Orthorhombic AuAlSeS from first principles

This crystal was built from AuAlS2 (Pccm) by replacing 50% of the S by Se in an ordered pattern.

The geometry is from HSE06+D3 (VASP, 450 eV cutoff) under symmetry constraints. Values from r2SCAN+D3(BJ) (our DFT code) and r2SCAN+rVV10+SOC (our DFT code) follow a separate relaxation.

Computing times, on virtual CPUs of a shared AMD EPYC server
Method | k-points | One run
HSE06+D3 (VASP) | 3×2×2 | not given
r2SCAN+D3(BJ) (our DFT code) | 6×4×4 | 57 s on 1 CPU
r2SCAN+rVV10+SOC (our DFT code) | 6×4×4 | 62 s on 2 CPUs
DD-RSH-CAM (VASP) | 3×2×2 | not given
One run is the wall time to compute the 8-atom cell from scratch, at fixed geometry with those k-points, plus any analysis of its bands, orbitals and charges, which differs between methods. One run of DD-RSH-CAM (VASP) leaves out the run for its permittivity. Semilocal runs correct the energies, forces and stresses of HSE06+D3 (VASP) for a coarse k-mesh, and a single run's time leaves them out.

The formation energy's elemental references include the S8 molecule. HSE06+D3 (VASP): In tests on layered crystals, this functional mostly had a layer's own lattice within 1%, but put the layers 2 to 3% too far apart. The HSE06+D3 k-mesh is coarse, which can put its gap about 0.1 eV off.

The crystal is orthorhombic (Pma2). Its primitive cell in extended XYZ format, in Å:
8
Lattice="4.8721 0 0 0 6.5383 0 0 0 6.1096" pbc="T T T"
Al 4.851 3.269 1.527
Al 4.851 3.269 4.582
Se 1.294 1.942 0
Se 1.294 4.596 3.055
S 3.644 4.451 0
S 3.644 2.087 3.055
Au 4.828 6.452 0
Au 4.828 0.086 3.055

Al has 2 S at 2.28 and 2 Se at 2.41 Å.

Property | Method and value
Band gap (eV) | HSE06+D3 gives 2.42, r2SCAN+D3(BJ) gives 1.76, r2SCAN+rVV10+SOC gives 1.52
Formation energy (eV/atom) | r2SCAN+D3(BJ) gives −0.738, r2SCAN+rVV10+SOC gives −0.717
Volume per atom (Å³) | HSE06+D3 gives 24.33, r2SCAN+D3(BJ) gives 23.68, r2SCAN+rVV10+SOC gives 23.64
Harmonic-mean electron mass (m_e) | r2SCAN+D3(BJ) gives 0.430, r2SCAN+rVV10+SOC gives 0.384
Harmonic-mean hole mass (m_e) | r2SCAN+D3(BJ) gives 0.33, r2SCAN+rVV10+SOC gives 0.31

In HSE06+D3 the gap is indirect. The hybrid DD-RSH-CAM in the program VASP disagrees on the band gap, giving 3.09 eV.

At 0 K, HSE06+D3 finds no imaginary vibration at the zone centre.